Relaxed structures from a DFT study of B on O's site in LiNbO3 (R3c)

They can include metastable forms and reference structures, such as a clean host or a free molecule. Learned potentials proposed many of the starting structures, and made any amorphous part.

A periodic cell (BLi38Nb38O113, charge +2, atomic moments summing to 0.9 μB), relaxed in r2SCAN:
190
Lattice="7.7065 10.3818 4.6279 12.8441 -1.4831 -4.6279 -5.1376 11.8649 -4.6279" pbc="T T T"
O 8.436 9.02 -7.766
O 6.149 10.596 -7.538
O 8.643 11.967 -7.446
Li 10.336 8.886 -6.966
Li 5.061 8.903 -6.939
Nb 10.392 14.951 -6.42
Nb 7.744 10.138 -6.33
Nb 2.561 10.353 -6.257
Nb 10.273 5.944 -6.25
B 8.474 12.384 -6.153
O 9.233 13.311 -5.503
O 9.29 4.572 -5.37
O 6.822 5.768 -5.375
O 11.956 5.757 -5.376
O 4.457 7.483 -5.353
O 9.585 7.476 -5.371
O 1.562 9.015 -5.36
O 11.855 9.02 -5.36
O -0.89 10.211 -5.36
O 4.242 10.186 -5.372
O 9.403 10.194 -5.377
O 1.905 11.923 -5.364
O 12.169 11.924 -5.354
O 4.168 13.458 -5.363
O 11.925 14.645 -5.353
O 11.858 17.924 -5.365
O 12.195 2.965 -5.305
O 6.724 8.996 -5.298
O 6.822 14.6 -5.322
O 9.579 16.358 -5.334
Li 10.276 2.961 -4.64
Li 2.554 7.412 -4.63
Li 7.711 7.375 -4.574
Li 12.848 7.44 -4.623
Li 0.062 11.835 -4.636
Li 7.72 16.313 -4.648
Li 12.813 16.303 -4.617
Li 4.933 11.833 -4.513
Li 10.364 11.798 -4.518
Nb -2.4 13.356 -4.044
Nb 15.385 17.729 -4.006
Nb 10.243 -0.001 -3.932
Nb 7.738 4.448 -3.939
Nb 12.84 4.52 -3.931
Nb 0.006 8.908 -3.919
Nb 5.1 8.89 -3.897
Nb 10.289 8.893 -3.925
Nb 2.547 13.353 -3.947
Nb 7.715 13.39 -3.883
Nb 12.839 13.359 -3.92
Nb 10.247 17.758 -3.948
Li 12.799 1.615 -3.634
O 5.819 1.558 -3.056
O 10.946 1.57 -3.094
O 13.853 3.133 -3.092
O 6.039 4.316 -3.064
O 3.25 6.007 -3.057
O 8.393 6.004 -3.055
O 13.546 6.034 -3.051
O 11.268 7.531 -3.05
O -1.678 8.717 -3.052
O 8.598 8.724 -3.051
O 10.962 10.442 -3.058
O 5.811 10.459 -3.08
O 16.095 10.456 -3.056
O 3.553 12 -3.057
O 8.688 11.967 -3.083
O 6.023 13.115 -3.122
O 11.153 13.171 -3.067
O 16.311 13.175 -3.062
O 3.248 14.9 -3.052
O 13.528 14.906 -3.055
O 6.148 16.416 -3.055
O 11.293 16.451 -3.051
O 16.409 16.455 -3.055
O 3.466 17.619 -3.061
O 10.926 19.343 -3.058
O 8.591 -0.168 -3.045
O 3.556 3.106 -3.035
O 8.701 3.097 -3.04
O 11.187 4.282 -3.035
O 0.991 7.546 -3.047
O 6.114 7.546 -3.029
O 3.428 8.746 -3.041
O 13.73 8.747 -3.042
O 0.68 10.455 -3.049
O -1.586 11.983 -3.036
O 13.835 12.002 -3.044
O 0.889 13.177 -3.05
O -1.88 14.927 -3.037
O 8.452 14.875 -3.047
O 0.977 16.457 -3.038
O 8.585 17.614 -3.034
O 13.761 17.665 -3.039
Li 7.711 1.486 -2.306
Li 10.278 5.921 -2.298
Li 0.015 5.955 -2.319
Li 5.132 5.963 -2.337
Li 15.406 6.01 -2.301
Li 2.553 10.405 -2.302
Li 7.701 10.392 -2.336
Li 12.839 10.399 -2.307
Li 0.007 14.828 -2.302
Li 5.146 14.814 -2.329
Li 10.316 14.841 -2.304
Li 15.408 14.829 -2.307
Li 7.7 19.286 -2.314
Nb 5.197 3.032 -1.673
Nb 10.312 2.943 -1.613
Nb 2.564 7.434 -1.603
Nb 7.739 7.443 -1.628
Nb 12.84 7.434 -1.598
Nb 17.983 7.401 -1.627
Nb 0.006 11.871 -1.602
Nb 5.128 11.854 -1.604
Nb 10.269 11.867 -1.608
Nb 15.411 11.87 -1.617
Nb 2.586 16.286 -1.642
Nb 7.701 16.341 -1.599
Nb 12.853 16.327 -1.608
Nb 5.15 20.774 -1.621
O 6.854 2.804 -0.76
O 1.567 6.066 -0.754
O 9.283 10.499 -0.752
O 6.817 11.696 -0.756
O 4.46 13.42 -0.767
O 6.714 14.944 -0.755
O 1.892 0.08 -0.724
O 4.223 1.658 -0.696
O 1.623 2.782 -0.685
O 4.464 4.537 -0.739
O 9.63 4.497 -0.74
O 6.739 6.06 -0.734
O 11.861 6.06 -0.732
O 9.391 7.24 -0.731
O 14.523 7.242 -0.742
O 4.249 7.261 -0.748
O 1.876 8.97 -0.722
O 7.021 8.967 -0.74
O 12.151 8.973 -0.731
O 17.341 8.964 -0.712
O 4.145 10.499 -0.736
O 14.425 10.513 -0.733
O 19.617 10.539 -0.661
O 1.686 11.697 -0.74
O 11.946 11.699 -0.742
O 17.096 11.68 -0.745
O 9.591 13.41 -0.737
O 14.738 13.419 -0.742
O 1.575 14.967 -0.741
O 11.857 14.96 -0.738
O 9.383 16.143 -0.738
O 4.244 16.152 -0.732
O 1.879 17.861 -0.732
O 7.01 17.857 -0.719
O 4.145 19.408 -0.749
O 1.684 20.594 -0.746
Li 2.557 4.466 -0.1
Li 7.71 13.355 -0.053
Li 7.76 4.451 -0.041
Li 5.13 8.914 0.003
Li 10.277 8.907 0.009
Li 15.413 8.881 0.004
Li 2.577 13.355 -0.002
Li 12.851 13.356 -0.03
Li 5.147 17.818 -0.001
Nb 5.211 5.954 0.637
Nb 10.292 5.923 0.704
Nb 2.554 10.397 0.709
Nb 7.697 10.377 0.683
Nb 12.847 10.391 0.697
Nb 5.136 14.843 0.688
Nb 10.286 14.85 0.692
O 3.475 5.843 1.571
O 5.838 7.508 1.564
O 10.962 7.471 1.583
O 3.571 9.049 1.587
O 8.704 9.037 1.574
O 13.826 9.029 1.583
O 6.04 10.236 1.586
O 11.17 10.219 1.585
O 8.408 11.93 1.55
O 6.116 13.454 1.569
O 8.597 14.676 1.57
O 5.827 16.365 1.582
Li 10.279 11.862 2.247
Li 7.729 7.433 2.263
Li 5.109 11.869 2.308
Nb 7.7 13.346 2.92
Li 7.719 10.342 4.45

A periodic cell (BLi38Nb38O113, charge +5), relaxed in r2SCAN:
190
Lattice="7.7065 10.3818 4.6279 12.8441 -1.4831 -4.6279 -5.1376 11.8649 -4.6279" pbc="T T T"
O 8.206 9.05 -7.703
O 8.529 11.644 -7.721
O 4.38 11.491 -7.377
Li 7.738 13.338 -7.087
Li 10.273 8.88 -6.987
Li 5.01 8.732 -6.773
B 5.268 12.397 -6.606
Nb 7.767 10.306 -6.283
Nb 10.202 14.821 -6.266
Nb 10.258 5.981 -6.234
Nb 2.613 10.306 -6.233
O 6.427 11.761 -5.89
O 4.468 13.239 -5.676
O 2.018 11.973 -5.468
O 12.127 2.995 -5.357
O 9.248 4.633 -5.379
O 6.807 5.765 -5.362
O 11.931 5.77 -5.357
O 9.563 7.548 -5.388
O 1.585 9.035 -5.353
O 6.654 9.019 -5.428
O -0.846 10.215 -5.374
O 12.138 11.937 -5.392
O 9.166 13.412 -5.431
O 11.907 14.65 -5.38
O 6.824 14.68 -5.371
O 11.83 17.924 -5.373
O 4.443 7.43 -5.336
O 11.81 9.033 -5.348
O 9.303 10.293 -5.288
O 9.569 16.337 -5.336
O 4.206 10.1 -5.239
Li 10.262 3.154 -4.679
Li 0.02 11.856 -4.67
Li 2.56 7.408 -4.604
Li 7.694 7.419 -4.626
Li 12.823 7.438 -4.62
Li 10.252 11.895 -4.603
Li 12.792 16.308 -4.642
Li 7.684 16.382 -4.603
Li 5.101 11.731 -4.395
Nb 12.923 4.481 -4.004
Nb 12.761 13.418 -3.993
Nb 15.323 17.729 -3.998
Nb 7.697 4.474 -3.912
Nb -0.014 8.928 -3.896
Nb 5.162 8.863 -3.882
Nb 10.254 8.88 -3.89
Nb -2.584 13.338 -3.928
Nb 2.515 13.325 -3.948
Nb 7.736 13.472 -3.906
Nb 10.268 17.775 -3.914
O 5.838 1.585 -3.062
O 8.724 3.097 -3.071
O 13.826 3.088 -3.069
O 11.168 4.27 -3.088
O 13.518 5.983 -3.052
O 10.925 10.45 -3.058
O 0.683 10.484 -3.061
O 16.069 10.468 -3.074
O 3.575 11.992 -3.095
O 8.656 12.018 -3.089
O 13.76 11.978 -3.087
O 6.031 13.145 -3.123
O 0.901 13.178 -3.07
O 11.133 13.189 -3.069
O 16.275 13.2 -3.096
O 3.266 14.874 -3.088
O 13.514 14.89 -3.07
O 0.988 16.429 -3.057
O 6.154 16.451 -3.053
O 10.986 1.415 -3.027
O 3.569 3.093 -3.021
O 6.034 4.287 -3.035
O 3.249 5.983 -3.031
O 8.408 5.987 -3.031
O 6.158 7.492 -3.044
O 11.257 7.536 -3.036
O 0.995 7.567 -3.043
O 3.476 8.703 -2.998
O 8.578 8.719 -3.038
O 13.707 8.719 -3.039
O -1.689 8.765 -3.037
O 5.849 10.42 -3.044
O -1.611 11.981 -3.034
O -1.924 14.878 -3.045
O 8.421 14.909 -3.003
O 11.259 16.423 -3.047
O 16.388 16.506 -3.048
O 3.467 17.633 -3.035
O 8.598 17.638 -3.026
O 13.691 17.617 -3.041
O 10.972 19.332 -3.04
Li -0.014 6 -2.368
Li 5.157 14.841 -2.358
Li 7.68 1.604 -2.276
Li 5.147 5.927 -2.296
Li 15.402 5.945 -2.304
Li 10.269 6.013 -2.312
Li 12.76 10.348 -2.339
Li 2.568 10.407 -2.316
Li 7.708 10.4 -2.304
Li -0.028 14.837 -2.331
Li 10.278 14.844 -2.264
Li 15.421 14.879 -2.312
Li 7.746 19.338 -2.325
Nb 15.207 11.947 -1.77
Nb 0.081 3.069 -1.711
Nb 10.349 3.163 -1.694
Nb 17.977 7.346 -1.685
Nb 2.581 16.277 -1.653
Nb 5.152 2.964 -1.611
Nb 7.702 7.412 -1.585
Nb 12.831 7.407 -1.6
Nb 2.584 7.456 -1.614
Nb -0.041 11.851 -1.594
Nb 5.142 11.886 -1.635
Nb 10.258 11.873 -1.623
Nb 12.847 16.294 -1.599
Nb 7.689 16.375 -1.564
Nb 5.178 20.757 -1.613
O 1.95 0.09 -0.772
O 6.891 2.766 -0.781
O 1.553 6.04 -0.757
O 11.815 6.04 -0.754
O 11.951 11.68 -0.755
O 17.049 11.899 -0.798
O 14.699 13.441 -0.758
O 1.561 14.963 -0.757
O 4.238 16.155 -0.75
O 4.177 1.627 -0.695
O 1.669 2.797 -0.737
O 4.472 4.507 -0.721
O 9.552 4.493 -0.688
O 6.704 6.061 -0.705
O 4.229 7.237 -0.703
O 9.39 7.233 -0.72
O 14.503 7.184 -0.739
O 17.216 8.95 -0.68
O 1.874 8.964 -0.724
O 7.02 8.955 -0.718
O 12.198 8.956 -0.713
O 19.651 10.439 -0.706
O 9.266 10.515 -0.747
O 14.484 10.533 -0.738
O 4.144 10.557 -0.71
O 1.649 11.69 -0.744
O 6.779 11.7 -0.702
O 4.473 13.411 -0.734
O 9.588 13.409 -0.728
O 11.838 14.924 -0.729
O 6.702 14.982 -0.736
O 9.37 16.149 -0.709
O 1.876 17.867 -0.744
O 7.003 17.894 -0.698
O 4.135 19.463 -0.698
O 1.631 20.636 -0.723
Li 15.294 8.814 -0.118
Li 2.568 13.363 -0.102
Li 7.693 13.362 -0.063
Li 2.588 4.437 -0.012
Li 7.678 4.453 -0.001
Li 5.13 8.926 -0.034
Li 10.291 8.916 -0.009
Li 12.835 13.349 0.021
Li 5.118 17.845 0.015
Nb 17.942 10.55 0.064
Nb 5.109 5.901 0.699
Nb 10.28 5.966 0.732
Nb 2.523 10.398 0.701
Nb 7.73 10.366 0.704
Nb 12.868 10.423 0.683
Nb 10.33 14.842 0.684
Nb 5.132 14.884 0.7
Li 5.127 11.875 1.386
O 14.011 9.124 1.529
O 3.439 5.733 1.595
O 5.805 7.469 1.608
O 10.995 7.488 1.596
O 8.729 9.026 1.589
O 3.545 9.053 1.588
O 6.033 10.196 1.572
O 11.228 10.2 1.583
O 8.378 11.925 1.583
O 6.12 13.499 1.568
O 8.596 14.677 1.581
O 5.795 16.424 1.584
Li 7.734 7.42 2.275
Li 10.288 11.845 2.308
Li 7.865 10.324 4.445

A periodic cell (BLi38Nb38O113, charge +4, atomic moments summing to 0.9 μB), relaxed in r2SCAN:
190
Lattice="7.7065 10.3818 4.6279 12.8441 -1.4831 -4.6279 -5.1376 11.8649 -4.6279" pbc="T T T"
O 8.236 9.063 -7.661
O 8.537 11.659 -7.712
O 4.394 11.51 -7.348
Li 7.747 13.359 -7.075
Li 10.274 8.887 -6.971
Li 5.028 8.738 -6.769
B 5.276 12.422 -6.583
Nb 7.783 10.328 -6.268
Nb 10.21 14.838 -6.264
Nb 10.238 5.992 -6.249
Nb 2.628 10.315 -6.23
O 6.439 11.79 -5.868
O 4.469 13.262 -5.651
O 2.024 11.977 -5.467
O 9.252 4.639 -5.373
O 6.817 5.779 -5.357
O 11.931 5.769 -5.364
O 9.578 7.564 -5.382
O 1.6 9.039 -5.354
O 6.664 9.039 -5.415
O -0.825 10.227 -5.379
O 12.14 11.943 -5.384
O 9.165 13.423 -5.43
O 11.904 14.654 -5.372
O 11.817 17.919 -5.374
O 12.136 2.992 -5.349
O 4.456 7.439 -5.328
O 11.821 9.043 -5.341
O 9.318 10.313 -5.273
O 6.825 14.709 -5.35
O 9.567 16.346 -5.329
O 4.211 10.111 -5.224
Li 10.264 3.148 -4.681
Li 0.033 11.866 -4.667
Li 12.796 16.312 -4.65
Li 2.571 7.415 -4.599
Li 7.706 7.431 -4.624
Li 12.82 7.44 -4.629
Li 10.259 11.916 -4.591
Li 7.694 16.404 -4.594
Li 5.107 11.74 -4.381
Nb 12.919 4.502 -4.007
Nb 12.781 13.412 -3.982
Nb 15.311 17.779 -4.01
Nb 7.701 4.477 -3.91
Nb -0.005 8.941 -3.897
Nb 5.172 8.872 -3.874
Nb 10.265 8.889 -3.885
Nb -2.577 13.347 -3.929
Nb 2.528 13.334 -3.942
Nb 7.741 13.479 -3.903
Nb 10.287 17.783 -3.914
O 5.849 1.589 -3.065
O 8.723 3.107 -3.055
O 13.827 3.109 -3.07
O 11.167 4.284 -3.083
O 13.527 6.001 -3.053
O 0.7 10.496 -3.061
O 16.066 10.486 -3.074
O 3.582 11.997 -3.085
O 8.661 12.025 -3.085
O 13.769 11.992 -3.07
O 0.91 13.191 -3.067
O 6.04 13.15 -3.111
O 11.136 13.19 -3.068
O 16.285 13.218 -3.085
O 3.283 14.871 -3.093
O 13.519 14.895 -3.062
O 6.161 16.462 -3.05
O 10.986 1.45 -2.995
O 3.575 3.096 -3.02
O 6.034 4.296 -3.032
O 3.259 5.988 -3.028
O 8.414 5.998 -3.032
O 6.159 7.494 -3.035
O 11.258 7.54 -3.032
O 1.007 7.576 -3.044
O 3.484 8.712 -2.992
O 8.583 8.726 -3.039
O 13.696 8.73 -3.043
O -1.666 8.782 -3.026
O 5.859 10.424 -3.025
O 10.936 10.458 -3.048
O -1.603 11.991 -3.034
O -1.916 14.883 -3.044
O 8.431 14.911 -2.992
O 1.012 16.429 -3.049
O 11.259 16.426 -3.037
O 16.419 16.529 -3.048
O 3.476 17.646 -3.023
O 8.606 17.643 -3.029
O 13.691 17.624 -3.038
O 10.989 19.339 -3.033
Li -0.009 6.01 -2.368
Li 7.682 1.613 -2.265
Li 5.152 5.928 -2.284
Li 10.276 6.022 -2.319
Li 15.416 5.958 -2.299
Li 2.573 10.418 -2.312
Li 7.725 10.402 -2.299
Li 12.78 10.366 -2.338
Li 5.164 14.849 -2.342
Li 10.29 14.847 -2.262
Li -0.024 14.85 -2.33
Li 15.433 14.901 -2.323
Li 7.761 19.344 -2.333
Nb 15.246 11.951 -1.753
Nb 0.085 3.071 -1.707
Nb 10.357 3.181 -1.685
Nb 17.971 7.359 -1.684
Nb 5.153 2.972 -1.603
Nb 7.711 7.414 -1.583
Nb 12.836 7.419 -1.598
Nb 2.589 7.46 -1.616
Nb -0.033 11.864 -1.596
Nb 5.147 11.889 -1.622
Nb 10.27 11.884 -1.62
Nb 2.571 16.286 -1.646
Nb 12.859 16.302 -1.601
Nb 7.7 16.389 -1.565
Nb 5.19 20.758 -1.608
O 1.959 0.093 -0.769
O 6.896 2.77 -0.778
O 1.558 6.048 -0.757
O 11.82 6.052 -0.752
O 17.059 11.896 -0.793
O 14.706 13.456 -0.75
O 4.248 16.149 -0.754
O 4.182 1.624 -0.696
O 1.683 2.809 -0.739
O 4.473 4.501 -0.715
O 9.549 4.511 -0.682
O 6.709 6.062 -0.709
O 4.231 7.242 -0.695
O 9.399 7.247 -0.716
O 14.503 7.201 -0.727
O 1.879 8.969 -0.716
O 7.031 8.959 -0.716
O 12.201 8.97 -0.715
O 19.678 10.442 -0.703
O 9.272 10.52 -0.748
O 14.492 10.54 -0.735
O 4.147 10.554 -0.707
O 1.655 11.711 -0.745
O 6.79 11.706 -0.693
O 11.958 11.693 -0.747
O 4.478 13.413 -0.721
O 9.592 13.415 -0.726
O 11.845 14.931 -0.727
O 1.562 14.957 -0.75
O 6.714 14.991 -0.735
O 9.38 16.159 -0.705
O 1.885 17.846 -0.716
O 7.012 17.905 -0.695
O 4.162 19.465 -0.693
O 1.682 20.618 -0.699
O 17.25 8.953 -0.639
Li 15.321 8.826 -0.119
Li 2.573 13.364 -0.077
Li 7.7 13.374 -0.055
Li 2.597 4.451 -0.005
Li 7.678 4.457 0.014
Li 5.136 8.937 -0.023
Li 10.3 8.928 -0.003
Li 12.847 13.357 0.024
Li 5.108 17.843 0.019
Nb 17.972 10.546 0.091
Nb 5.126 5.927 0.707
Nb 10.284 5.972 0.737
Nb 2.517 10.406 0.7
Nb 7.739 10.372 0.707
Nb 12.88 10.429 0.686
Nb 10.334 14.847 0.688
Nb 5.137 14.896 0.696
O 14.025 9.128 1.53
Li 5.128 11.881 1.457
O 3.447 5.738 1.602
O 5.827 7.458 1.618
O 11.008 7.496 1.595
O 8.743 9.032 1.592
O 3.532 9.085 1.615
O 6.044 10.197 1.579
O 11.236 10.207 1.581
O 8.396 11.929 1.582
O 6.131 13.509 1.57
O 8.602 14.684 1.582
O 5.81 16.428 1.583
Li 7.733 7.434 2.29
Li 10.298 11.846 2.309
Li 7.872 10.323 4.453

A periodic cell (BLi16Nb16O47, charge -3), relaxed in r2SCAN:
80
Lattice="-5.1376 -8.8986 0 -10.2753 0 0 -5.1376 -2.9662 -9.2559" pbc="T T T"
Li -12.849 -7.433 -9.189
Li -15.416 -3.053 -9.207
Nb -12.885 -10.444 -8.647
Nb -17.909 -10.396 -8.548
Nb -15.353 -6.003 -8.548
Nb -10.261 -5.933 -8.526
O -14.533 -10.572 -7.678
O -9.324 -10.604 -7.725
O -12.105 -8.872 -7.719
O -9.248 -7.319 -7.672
O -6.792 -6.128 -7.676
O -14.717 -4.427 -7.717
O -11.845 -2.896 -7.657
O -6.737 -2.864 -7.74
O -17.246 -8.858 -7.64
O -14.348 -7.314 -7.613
O -11.897 -6.175 -7.626
O -9.556 -4.407 -7.646
Li -10.138 -8.981 -7.268
Li -15.356 -8.87 -6.904
Li -12.906 -4.557 -6.911
Li -7.636 -4.47 -6.922
Nb -12.628 -7.657 -6.167
Nb -7.683 -7.396 -6.23
Nb -10.271 -2.952 -6.214
Nb -5.189 -2.86 -6.244
B -11.226 -10.065 -5.629
O -8.366 -5.841 -5.369
O -16.122 -10.328 -5.337
O -13.907 -8.822 -5.317
O -8.599 -8.724 -5.29
O -16.282 -7.571 -5.322
O -13.443 -5.99 -5.324
O -11.229 -4.331 -5.337
O -6.166 -4.331 -5.342
O -13.694 -3.177 -5.326
O -8.63 -3.124 -5.306
O -11.066 -7.271 -5.188
Li -15.348 -5.923 -4.733
Li -2.661 -1.519 -4.591
Li -10.156 -5.808 -4.531
Li -7.87 -1.501 -4.437
Nb -10.393 -8.99 -4.145
Nb -12.89 -4.485 -4.021
Nb -15.419 -8.884 -3.898
Nb -7.638 -4.446 -3.922
O -4.275 -4.655 -3.06
O -9.353 -4.592 -3.063
O -4.124 -1.352 -3.054
O -6.809 -9.056 -3.021
O -14.698 -7.374 -3.01
O -9.563 -7.268 -3.01
O -11.877 -5.759 -2.965
O -6.72 -5.837 -3.007
O -12.16 -2.934 -3.041
O -7.004 -2.912 -2.994
O -9.311 -1.377 -3.002
O -11.983 -9.064 -2.941
Li -7.751 -7.447 -2.368
Li -5.111 -2.923 -2.372
Li -12.813 -7.403 -2.288
Li -10.297 -3.014 -2.237
Nb -10.235 -6.016 -1.709
Nb -2.588 -1.554 -1.682
Nb -5.12 -5.927 -1.605
Nb -7.679 -1.443 -1.598
O -8.397 -8.862 -0.738
O -13.543 -8.84 -0.704
O -11.262 -7.32 -0.707
O -6.093 -7.312 -0.734
O -13.728 -6.097 -0.699
O -8.571 -6.099 -0.711
O -10.882 -4.391 -0.73
O -5.819 -4.417 -0.697
O -3.574 -2.884 -0.733
O -8.653 -2.845 -0.712
O -11.2 -1.687 -0.748
O -6.015 -1.674 -0.671
Li -12.751 -4.432 -0.022
Li -5.12 -0.022 -0.008

A periodic cell (BLi16Nb16O47, charge -1), relaxed in r2SCAN:
80
Lattice="-5.1376 -8.8986 0 -10.2753 0 0 -5.1376 -2.9662 -9.2559" pbc="T T T"
Nb -17.886 -10.378 -8.648
Nb -15.37 -5.939 -8.547
Nb -10.282 -5.898 -8.543
Nb -12.678 -10.59 -8.347
O -6.641 -3.356 -7.936
O -9.281 -10.7 -7.83
O -14.349 -7.331 -7.691
O -9.227 -7.254 -7.715
O -14.653 -4.467 -7.667
O -11.781 -2.844 -7.722
O -14.438 -10.583 -7.588
O -17.283 -8.871 -7.634
O -6.777 -6.167 -7.641
O -11.947 -6.128 -7.633
O -9.585 -4.41 -7.624
O -11.92 -8.907 -7.284
Li -9.838 -8.955 -7.233
Li -15.344 -8.917 -6.945
Li -7.729 -4.57 -6.881
Li -12.88 -4.311 -6.885
Nb -5.33 -2.871 -6.45
B -11.544 -9.955 -6.408
Nb -7.675 -7.403 -6.243
Nb -12.872 -7.297 -6.152
Nb -10.313 -2.936 -6.221
O -16.129 -10.28 -5.353
O -8.757 -8.798 -5.446
O -11.378 -4.29 -5.391
O -13.869 -8.718 -5.33
O -16.316 -7.553 -5.305
O -8.432 -5.917 -5.336
O -13.659 -5.82 -5.313
O -6.291 -4.287 -5.317
O -13.906 -3.103 -5.337
O -11.244 -7.413 -5.2
O -8.72 -3.177 -5.246
Li -2.663 -1.521 -4.692
Li -5.199 -5.843 -4.603
Li -10.345 -5.794 -4.532
Li -7.856 -1.524 -4.55
Nb -10.263 -8.842 -3.987
Nb -15.432 -8.871 -3.899
Nb -7.652 -4.489 -3.933
Nb -12.947 -4.361 -3.945
O -11.945 -9.165 -3.136
O -12.184 -2.84 -3.093
O -9.302 -1.363 -3.05
O -4.168 -1.324 -3.084
O -6.824 -9.018 -2.998
O -14.732 -7.363 -2.979
O -9.592 -7.367 -3.036
O -6.736 -5.865 -2.965
O -11.909 -5.697 -3.046
O -9.4 -4.659 -3.017
O -4.319 -4.606 -2.994
O -7.028 -2.934 -3.014
Li -12.78 -7.377 -2.383
Li -10.311 -2.985 -2.346
Li -5.134 -2.93 -2.322
Li -7.724 -7.428 -2.14
Nb -10.187 -5.893 -1.588
Nb -5.144 -5.918 -1.569
Nb -7.687 -1.503 -1.64
Nb -2.557 -1.482 -1.618
O -13.495 -8.837 -0.824
O -11.257 -7.322 -0.818
O -3.584 -2.837 -0.75
O -11.134 -1.748 -0.812
O -8.349 -8.871 -0.674
O -13.725 -6.059 -0.718
O -10.963 -4.422 -0.689
O -5.859 -4.406 -0.671
O -8.679 -2.86 -0.735
O -6.018 -1.656 -0.72
O -6.087 -7.26 -0.563
O -8.6 -6.15 -0.608
Li -10.195 -0.065 -0.095
Li -10.224 -8.857 -0.003
Li -7.742 -4.455 -0.005
Li -2.562 -4.413 -0.008

A periodic cell (BLi16Nb16O47, charge -1), relaxed in r2SCAN:
80
Lattice="-5.1376 -8.8986 0 -10.2753 0 0 -5.1376 -2.9662 -9.2559" pbc="T T T"
Li -15.408 -11.848 -9.227
Li -17.925 -7.402 -9.181
Li -15.367 -2.959 -9.177
Nb -17.904 -10.369 -8.557
Nb -12.855 -10.427 -8.542
Nb -15.418 -5.876 -8.498
Nb -10.239 -5.879 -8.507
O -12.277 -8.722 -7.917
O -6.703 -2.931 -7.759
O -9.334 -10.552 -7.739
Li -10.315 -8.883 -7.745
O -14.517 -10.554 -7.639
O -17.281 -8.82 -7.611
O -14.493 -7.338 -7.609
O -9.268 -7.289 -7.609
O -6.801 -6.077 -7.633
O -14.722 -4.384 -7.614
O -9.539 -4.364 -7.625
O -11.829 -2.85 -7.641
O -11.863 -6.101 -7.535
Li -15.456 -8.919 -6.869
Li -12.871 -4.398 -6.869
Li -7.642 -4.447 -6.868
Nb -12.962 -7.442 -6.355
Nb -7.735 -7.438 -6.177
Nb -10.269 -2.952 -6.193
Nb -5.195 -2.715 -6.228
B -11.049 -9.733 -5.678
O -11.283 -8.361 -5.629
O -16.118 -10.318 -5.323
O -13.889 -8.819 -5.337
O -16.281 -7.556 -5.307
O -13.452 -5.933 -5.328
O -8.379 -5.834 -5.339
O -11.243 -4.339 -5.331
O -6.181 -4.191 -5.264
O -13.717 -3.134 -5.302
O -8.636 -3.109 -5.276
O -8.552 -8.722 -5.122
Li -5.116 -5.853 -4.681
Li -12.814 -1.512 -4.601
Li -10.173 -5.791 -4.464
Li -7.853 -1.511 -4.449
Nb -15.407 -8.861 -3.914
Nb -12.864 -4.379 -3.944
Nb -7.629 -4.45 -3.918
Nb -10.203 -9.055 -3.758
O -9.664 -7.275 -3.151
O -6.803 -9.089 -2.991
O -14.685 -7.359 -3.003
O -11.865 -5.788 -3.045
O -6.705 -5.828 -2.986
O -9.367 -4.591 -3.022
O -4.247 -4.637 -3.043
O -12.101 -2.917 -2.984
O -7.017 -2.9 -2.966
O -9.273 -1.339 -2.99
O -11.936 -9.081 -2.927
O -4.117 -1.541 -2.942
Li -12.788 -7.408 -2.314
Li -7.787 -7.399 -2.326
Li -10.231 -2.978 -2.278
Li -5.157 -3.045 -2.227
Nb -10.285 -5.898 -1.657
Nb -5.1 -5.948 -1.613
Nb -7.71 -1.482 -1.557
Nb -2.503 -1.506 -1.565
O -8.609 -6.211 -0.811
O -13.52 -8.837 -0.692
O -8.397 -8.847 -0.736
O -11.265 -7.285 -0.722
O -6.059 -7.276 -0.656
O -13.72 -6.074 -0.68
O -10.932 -4.378 -0.702
O -5.753 -4.398 -0.684
O -8.656 -2.87 -0.654
O -11.101 -1.652 -0.701
O -6.011 -1.674 -0.653
O -3.487 -2.846 -0.638
Li -7.696 -4.545 -0.158
